Ta8In2SnPbC4 (Imm2)

This crystal was built from Ti4InSnC2 (P-6m2) by replacing Ti by Ta, then replacing 50% of the Sn by Pb in an ordered pattern.

How was it computed?
The DFT code relaxed the cell in r2SCAN, with the DFT code's soft PAW datasets, plane waves to 500 eV, Gaussian smearing of 0.1 eV. A copy was also relaxed with the machine-learned potential SevenNet-l3i5.

Computing times, on virtual CPUs of a shared AMD EPYC server
Method | k-points | One run
r2SCAN | 10×10×10 | 2.7 min on 6 CPUs
r2SCAN+rVV10 | 10×10×10 | 3.5 min on 12 CPUs
SevenNet-l3i5 | n/a | under 1 s on 1 CPU
One run is the wall time to compute the 16-atom cell from scratch, at fixed geometry with those k-points, plus any analysis of its bands, orbitals and charges, which differs between methods.

The formation energy's elemental references include diamond-cubic C. The density of states is a broadened average over interpolated bands, and can be 20% or more from the value at the Fermi level itself. The k-mesh alone can make changes of about 3% in the density of states, so its trend here is hardly resolved.

Where are the atoms?
The crystal is orthorhombic (Imm2). Its primitive cell in POSCAR format:
Ta8In2SnPbC4
1.0
1.6019 2.7746 0
4.8118 -2.7781 0
-3.2069 0.0017 -14.1691
C Ta In Pb Sn
4 8 2 1 1
Direct
0.3751 0.0422 0.7503
0.8748 0.5411 0.7497
0.1249 0.7919 0.2497
0.6252 0.2914 0.2503
0.8344 0.8361 0.6688
0.3336 0.3317 0.6671
0.6656 0.6673 0.3312
0.1664 0.1646 0.3329
0.4159 0.7486 0.8319
0.916 0.2501 0.832
0.0841 0.4168 0.1681
0.584 0.918 0.168
0.9999 0.0002 0.9999
0.5001 0.5003 0.0001
0.25 0.5844 0.5
0.75 0.082 0.5

What is known of its stability?
At 0 K, SevenNet-l3i5 finds no imaginary vibration in a supercell of 32 atoms.

What does the calculation predict?
Formation energy (eV/atom): r2SCAN gives −0.392, SevenNet-l3i5 gives −0.372
Volume per atom (Å³): r2SCAN gives 15.76, SevenNet-l3i5 gives 16.03
Bulk modulus (GPa): SevenNet-l3i5 gives 158
Density of states within 0.4 eV of E_F (states/eV per atom): r2SCAN gives 0.43

It has no band gap in r2SCAN, and the states at the Fermi level are mainly Ta d.